Relaxed structures: Fe3Ni7

In Fe3Ni7, every Fe atom was replaced by Mn or Ru. Each began in the structure of Fe3Ni7, and the atoms and the lattice relaxed within its symmetry.

Mn3Ni7 (C2/m), spin-polarized, not the ground state, relaxed in PBEsol:
{"group": "C2/m", "cell": {"a": 12.753, "b": 3.523, "c": 4.963, "beta": 102.29}, "sites": [["Mn", "2a", 0, 0, 0], ["Mn", "4i", 0.1954, 0, 0.6101], ["Ni", "2c", 0, 0, 0.5], ["Ni", "4i", 0.0996, 0.5, 0.8045], ["Ni", "4i", 0.1007, 0.5, 0.3071], ["Ni", "4i", 0.2013, 0, 0.1072]]}

Ru3Ni7 (C2/m), spin-polarized, relaxed in PBEsol:
{"group": "C2/m", "cell": {"a": 12.858, "b": 3.564, "c": 5.045, "beta": 101.5}, "sites": [["Ni", "2c", 0, 0, 0.5], ["Ni", "4i", 0.0981, 0.5, 0.7997], ["Ni", "4i", 0.0987, 0.5, 0.2973], ["Ni", "4i", 0.1989, 0, 0.0929], ["Ru", "2a", 0, 0, 0], ["Ru", "4i", 0.2021, 0, 0.5986]]}

Ru3Ni7 (C2/m), held on the lattice of Fe3Ni7, relaxed in r2SCAN (doubtful: a control may not isolate what it is meant to, or may not be quite as described):
{"group": "C2/m", "cell": {"a": 12.758, "b": 3.534, "c": 4.964, "beta": 102.14}, "sites": [["Ni", "2c", 0, 0, 0.5], ["Ni", "4i", 0.0983, 0.5, 0.7997], ["Ni", "4i", 0.0985, 0.5, 0.2977], ["Ni", "4i", 0.1988, 0, 0.092], ["Ru", "2a", 0, 0, 0], ["Ru", "4i", 0.2018, 0, 0.5992]]}

Ru3Ni7 (C2/m), held on the lattice of Fe3Ni7, relaxed in PBEsol:
{"group": "C2/m", "cell": {"a": 12.611, "b": 3.482, "c": 4.943, "beta": 101.23}, "sites": [["Ni", "2c", 0, 0, 0.5], ["Ni", "4i", 0.0984, 0.5, 0.7998], ["Ni", "4i", 0.0987, 0.5, 0.2978], ["Ni", "4i", 0.199, 0, 0.0935], ["Ru", "2a", 0, 0, 0], ["Ru", "4i", 0.2011, 0, 0.6002]]}
